Relaxed structures: ThFe2

The amount of Hf in ThFe2 was varied, by putting it in place of one Th atom in cells of 24 and 12 atoms. In each cell the atoms and the lattice relaxed.

ThFe2 (Fd-3m), spin-polarized, relaxed in r2SCAN:
{"group": "Fd-3m", "origin": 2, "cell": {"a": 7.479}, "sites": [["Fe", "16d", 0, 0, 0.5], ["Th", "8a", 0.125, 0.125, 0.125]]}

Hf substituting for Th in ThFe2 (Fd-3m), 12.5% Hf, spin-polarized, relaxed in r2SCAN:
{"group": "P-43m", "cell": {"a": 7.425}, "sites": [["Fe", "4e", 0.1267, 0.1267, 0.8733], ["Fe", "12i", 0.1317, 0.3783, 0.6217], ["Hf", "1b", 0.5, 0.5, 0.5], ["Th", "3d", 0, 0, 0.5], ["Th", "4e", 0.2509, 0.2509, 0.2509]]}

Hf substituting for Th in ThFe2 (Fd-3m), 12.5% Hf, spin-polarized, relaxed in PBEsol:
{"group": "P-43m", "cell": {"a": 7.201}, "sites": [["Fe", "4e", 0.1265, 0.1265, 0.8735], ["Fe", "12i", 0.1329, 0.379, 0.621], ["Hf", "1b", 0.5, 0.5, 0.5], ["Th", "3d", 0, 0, 0.5], ["Th", "4e", 0.2499, 0.2499, 0.2499]]}

Hf substituting for Th in ThFe2 (Fd-3m), 25% Hf, spin-polarized, relaxed in r2SCAN:
{"group": "P-4m2", "cell": {"a": 5.228, "c": 7.338}, "sites": [["Fe", "4j", 0, 0.2555, 0.1183], ["Fe", "4k", 0.2541, 0.5, 0.3659], ["Hf", "1b", 0.5, 0.5, 0], ["Th", "1d", 0, 0, 0.5], ["Th", "2g", 0, 0.5, 0.7515]]}

Hf substituting for Th in ThFe2 (Fd-3m), 25% Hf, spin-polarized, relaxed in PBEsol:
{"group": "P-4m2", "cell": {"a": 5.06, "c": 7.171}, "sites": [["Fe", "4j", 0, 0.2569, 0.1169], ["Fe", "4k", 0.2552, 0.5, 0.3653], ["Hf", "1b", 0.5, 0.5, 0], ["Th", "1d", 0, 0, 0.5], ["Th", "2g", 0, 0.5, 0.7496]]}
